Na2SnTe3 (Cmc21)

Na2SnTe3 was built from Ag2SnTe3 (Cmc21) by replacing Ag by Na.

VASP relaxed the cell in r2SCAN, with PBE PAW potentials (Na_pv, Sn_d, Te), a 500 eV cutoff, Gaussian smearing of 0.1 eV. That geometry also served for the hybrid HSE06 (VASP). A copy was also relaxed with PBEsol (VASP).

Computing times, on virtual CPUs of a shared AMD EPYC server
Method | k-points | One run
r2SCAN (VASP) | 5×5×4 | not given
r2SCAN (GPAW) | 5×5×4 | 26 min on 8 CPUs
PBEsol (VASP) | 5×5×4 | not given
LMBJ (VASP) | 5×5×4 | not given
PBE0-1/3 (VASP) | 3×3×3 | not given
HSE06 (VASP) | 3×3×3 | not given
One run is the wall time to compute the 12-atom cell from scratch, at fixed geometry with those k-points, plus any analysis of its bands, orbitals and charges, which differs between methods.

The cell's proportions changed by 30% as it relaxed. Spin-orbit coupling is left out of the properties listed below, though the crystal holds Te.

The crystal is orthorhombic, Cmc21 (No. 36), with a = 15.460 Å, b = 8.969 Å, c = 6.801 Å. Its sites are Na 8b (0.3334, 0.344, 0.431); Sn 4a (0, 0.331, 0.495); Te 4a (0, 0.637, 0.405), 8b (0.1512, 0.192, 0.411). Na has 5 Te at 3.13 to 3.55 Å; Sn has 4 Te at 2.71 to 2.81 Å.

Band gap (eV): r2SCAN gives 1.33, HSE06 gives 1.78, PBEsol gives 0.96
Formation energy (eV/atom): r2SCAN gives −0.659, PBEsol gives −0.470
Volume per atom (Å³): r2SCAN gives 39.30, PBEsol gives 38.34
Harmonic-mean electron mass (m_e): r2SCAN gives 1.563
Harmonic-mean hole mass (m_e): r2SCAN gives 0.45

In r2SCAN the gap is indirect; the valence edge is mainly Te p; the conduction edge is mainly Te p and Sn s. Local-orbital PBEsol in the program SIESTA disagrees on the harmonic-mean electron mass, giving 0.294 m_e. PBE0-1/3 typically makes a semiconductor's gap 1.1 eV too wide. The hybrid PBE0-1/3 in the program VASP disagrees on the band gap, giving 2.87 eV.

At 0 K, the machine-learned potential PET-MAD-S 1.6 finds no imaginary vibration in a supercell of 24 atoms.